Relaxed structures: RbLiTeCl6

One point defect at a time was put into RbLiTeCl6: Li interstitial; Rb interstitial; Kr interstitial. The perfect cell has 27 atoms. Its lattice was held, and the atoms relaxed.

A neutral Li interstitial in RbLiTeCl6 (P312), 27-atom cell, spin-polarized, relaxed in r2SCAN:
{"group": "R32", "cell": {"a": 11.509, "c": 22.069}, "sites": [["Cl", "18f", 0.077, 0.5306, 0.4314], ["Cl", "18f", 0.0967, 0.5498, 0.771], ["Cl", "18f", 0.108, 0.2182, 0.4359], ["Li", "3b", 0, 0, 0.5], ["Li", "9e", 0, 0.3255, 0.5], ["Rb", "3a", 0, 0, 0], ["Rb", "6c", 0, 0, 0.3242], ["Te", "9e", 0, 0.6612, 0.5]]}

A neutral Li interstitial in RbLiTeCl6 (P312), 27-atom cell, spin-polarized, relaxed in PBEsol:
{"group": "R32", "cell": {"a": 11.426, "c": 21.881}, "sites": [["Cl", "18f", 0.0753, 0.5294, 0.4308], ["Cl", "18f", 0.0961, 0.5478, 0.771], ["Cl", "18f", 0.1077, 0.2174, 0.436], ["Li", "3b", 0, 0, 0.5], ["Li", "9e", 0, 0.3262, 0.5], ["Rb", "3a", 0, 0, 0], ["Rb", "6c", 0, 0, 0.3234], ["Te", "9e", 0, 0.6621, 0.5]]}

A neutral Li interstitial in RbLiTeCl6 (P312), 27-atom cell, spin-polarized, relaxed in r2SCAN+D4:
{"group": "R32", "cell": {"a": 11.451, "c": 21.804}, "sites": [["Cl", "18f", 0.0756, 0.5289, 0.4302], ["Cl", "18f", 0.0971, 0.5492, 0.7705], ["Cl", "18f", 0.1077, 0.2186, 0.4351], ["Li", "3b", 0, 0, 0.5], ["Li", "9e", 0, 0.3255, 0.5], ["Rb", "3a", 0, 0, 0], ["Rb", "6c", 0, 0, 0.3237], ["Te", "9e", 0, 0.6609, 0.5]]}

A neutral Rb interstitial in RbLiTeCl6 (P312), 27-atom cell, spin-polarized, relaxed in r2SCAN:
{"group": "R32", "cell": {"a": 11.509, "c": 22.069}, "sites": [["Cl", "18f", 0.074, 0.2013, 0.4322], ["Cl", "18f", 0.0758, 0.214, 0.7593], ["Cl", "18f", 0.0934, 0.8788, 0.1076], ["Li", "3b", 0, 0, 0.5], ["Li", "6c", 0, 0, 0.1751], ["Rb", "3a", 0, 0, 0], ["Rb", "9d", 0, 0.6394, 0], ["Te", "9e", 0, 0.3286, 0.5]]}

A neutral Rb interstitial in RbLiTeCl6 (P312), 27-atom cell, spin-polarized, relaxed in PBEsol:
{"group": "R32", "cell": {"a": 11.426, "c": 21.881}, "sites": [["Cl", "18f", 0.0744, 0.2006, 0.9318], ["Cl", "18f", 0.077, 0.213, 0.2603], ["Cl", "18f", 0.0946, 0.8808, 0.6068], ["Li", "3a", 0, 0, 0], ["Li", "6c", 0, 0, 0.3262], ["Rb", "3b", 0, 0, 0.5], ["Rb", "9e", 0, 0.6397, 0.5], ["Te", "9d", 0, 0.329, 0]]}

A neutral Rb interstitial in RbLiTeCl6 (P312), 27-atom cell, spin-polarized, relaxed in r2SCAN+D4:
{"group": "R32", "cell": {"a": 11.451, "c": 21.804}, "sites": [["Cl", "18f", 0.0702, 0.1992, 0.931], ["Cl", "18f", 0.0728, 0.2133, 0.256], ["Cl", "18f", 0.0892, 0.8747, 0.6096], ["Li", "3a", 0, 0, 0], ["Li", "6c", 0, 0, 0.3217], ["Rb", "3b", 0, 0, 0.5], ["Rb", "9e", 0, 0.6389, 0.5], ["Te", "9d", 0, 0.3289, 0]]}

A neutral Kr interstitial in RbLiTeCl6 (P312), 27-atom cell, relaxed in r2SCAN:
{"group": "R32", "cell": {"a": 11.509, "c": 22.069}, "sites": [["Cl", "18f", 0.069, 0.1993, 0.4297], ["Cl", "18f", 0.0785, 0.2196, 0.7566], ["Cl", "18f", 0.1026, 0.8789, 0.1176], ["Kr", "3a", 0, 0, 0], ["Li", "3b", 0, 0, 0.5], ["Li", "6c", 0, 0, 0.1837], ["Rb", "9d", 0, 0.6604, 0], ["Te", "9e", 0, 0.3266, 0.5]]}

A neutral Kr interstitial in RbLiTeCl6 (P312), 27-atom cell, relaxed in PBEsol:
{"group": "R32", "cell": {"a": 11.426, "c": 21.881}, "sites": [["Cl", "18f", 0.0694, 0.1985, 0.9292], ["Cl", "18f", 0.08, 0.219, 0.2577], ["Cl", "18f", 0.1026, 0.8806, 0.6165], ["Kr", "3b", 0, 0, 0.5], ["Li", "3a", 0, 0, 0], ["Li", "6c", 0, 0, 0.3188], ["Rb", "9e", 0, 0.6601, 0.5], ["Te", "9d", 0, 0.3271, 0]]}

A neutral Kr interstitial in RbLiTeCl6 (P312), 27-atom cell, relaxed in r2SCAN+D4:
{"group": "R32", "cell": {"a": 11.451, "c": 21.804}, "sites": [["Cl", "18f", 0.0662, 0.1974, 0.9285], ["Cl", "18f", 0.076, 0.2189, 0.2541], ["Cl", "18f", 0.0996, 0.8756, 0.6189], ["Kr", "3b", 0, 0, 0.5], ["Li", "3a", 0, 0, 0], ["Li", "6c", 0, 0, 0.3142], ["Rb", "9e", 0, 0.6597, 0.5], ["Te", "9d", 0, 0.3264, 0]]}
